Computed properties of CoPdCu (P-3m1)

CoPdCu was derived from CoPdNi (P-3m1; itself made from Ni by substitution) by replacing Ni by Cu.

The geometry is from PBEsol (VASP, 500 eV cutoff) under symmetry constraints. Single-point runs followed with r2SCAN (VASP). Values from the machine-learned potential MACE-MPA-0 follow a separate relaxation.

Computing times, on virtual CPUs of a shared server
Method | k-points | One run
PBEsol (VASP) | 17×17×3 | 73 s on 6 CPUs
r2SCAN (VASP) | 17×17×3 | 5.6 min on 6 CPUs
MACE-MPA-0 | n/a | under 1 s on 1 CPU
One run is the wall time to compute the 6-atom cell from scratch, at fixed geometry with those k-points, plus any analysis of its bands, orbitals and charges, which differs between methods.

The density of states is a broadened average over interpolated bands, and can be 20% or more from the value at the Fermi level itself. Bulk CoPdCu was computed with parallel spins. At its relaxed geometry under PBEsol, one antiparallel start ends about 210 meV per magnetic atom higher, and no other order was tried.

Trigonal, P-3m1 (No. 164), with a = 2.607 Å, c = 12.551 Å
Co 2d (1/3, 2/3, 0.1591)
Cu 1a (0, 0, 0), 1b (0, 0, 1/2)
Pd 2d (2/3, 1/3, 0.3274)

Property | PBEsol | MACE-MPA-0 | r2SCAN
Formation energy (eV/atom) | 0.103 | 0.108 | n/a
Spin moment per atom (μB) | 0.63 | n/a | 0.71
Volume per atom (Å³) | 12.32 | 13.09 | n/a
Bulk modulus (GPa) | n/a | 165 | n/a
Density of states at E_F (states/eV per atom) | 0.94 | n/a | 0.77

It has no band gap in PBEsol, and the states at the Fermi level are mainly Co d and Pd d.

At 0 K, MACE-MPA-0 finds no imaginary vibration at the zone centre. In PBEsol it is unstable against its elements.